Relaxed structures: Ru

Films of Ru with (111) faces were cut to different thicknesses. Each has the bulk's composition, and bare surfaces. The in-plane lattice was held at the bulk's, and all atoms relaxed.

The (111) surface of Ru (Fm-3m), 15.4 Å film, relaxed in PBE (VASP):
7
Lattice="2.6942 0 0 -1.3471 2.3333 0 0 0 26.1942" pbc="T T F"
Ru 0 1.556 6.579
Ru 1.347 0.778 8.674
Ru 0 0 10.902
Ru 0 1.556 13.097
Ru 1.347 0.778 15.292
Ru 0 0 17.521
Ru 0 1.556 19.615

The (111) surface of Ru (Fm-3m), 19.8 Å film, relaxed in PBE (VASP):
9
Lattice="2.6942 0 0 -1.3471 2.3333 0 0 0 30.5922" pbc="T T F"
Ru 0 1.556 6.577
Ru 1.347 0.778 8.672
Ru 0 0 10.898
Ru 0 1.556 13.098
Ru 1.347 0.778 15.296
Ru 0 0 17.494
Ru 0 1.556 19.694
Ru 1.347 0.778 21.92
Ru 0 0 24.015
